Pd2AuCu2 (Cmcm)

Pd2AuCu2 was built from Au3Cu2 (I4/mmm) by replacing 66.7% of the Au by Pd in an ordered pattern.

r2SCAN: meta-GGA DFT, gave the structure
HSE06: hybrid DFT, relaxed for itself
PBEsol: plane-wave DFT, relaxed for itself
SevenNet-0: machine-learned potential, relaxed for itself

Computing times, on virtual CPUs of a shared AMD EPYC server
Method | k-points | One run
r2SCAN | 8×8×8 | 2.9 min on 1 CPU
PBEsol | 8×8×8 | 1.8 min on 1 CPU
r2SCAN+D3(BJ) | 8×8×8 | 94 s on 1 CPU
HSE06 | 8×8×8 | 68 s on 16 CPUs
SevenNet-0 | n/a | under 1 s on 1 CPU
One run is the wall time to compute the 10-atom cell from scratch, at fixed geometry with those k-points, plus any analysis of its bands, orbitals and charges, which differs between methods.

HSE06 tends to make a metal's bands too wide and its moments too large, so a GGA is often nearer to measurement. The density of states is a broadened average over interpolated bands, and can be 20% or more from the value at the Fermi level itself.

The crystal is orthorhombic, Cmcm (No. 63), with a = 4.034 Å, b = 17.201 Å, c = 4.052 Å. Its sites are Cu 4c (0, 0.1559, 1/4), 4c (0, 0.3442, 1/4); Pd 4c (0, 0.2499, 3/4), 4c (0, 0.0593, 3/4); Au 4c (0, 0.5584, 1/4).

At 0 K, PBEsol finds no imaginary vibration at the zone centre.

Property | r2SCAN | HSE06 | PBEsol | SevenNet-0
Formation energy (eV/atom) | −0.135 | −0.199 | −0.116 | −0.110
Volume per atom (Å³) | 14.06 | 14.28 | 13.76 | 14.62
Bulk modulus (GPa) | 169 | n/a | 184 | 150
Density of states within 0.4 eV of E_F (states/eV per atom) | 0.50 | 0.24 | 0.63 | n/a
Shear modulus (GPa) | 42 | n/a | 45 | 26
Debye temperature from elasticity (K) | 252 | n/a | 262 | 201

It has no band gap in r2SCAN, and the states at the Fermi level are mainly Pd d and Cu d. It has none in HSE06 either.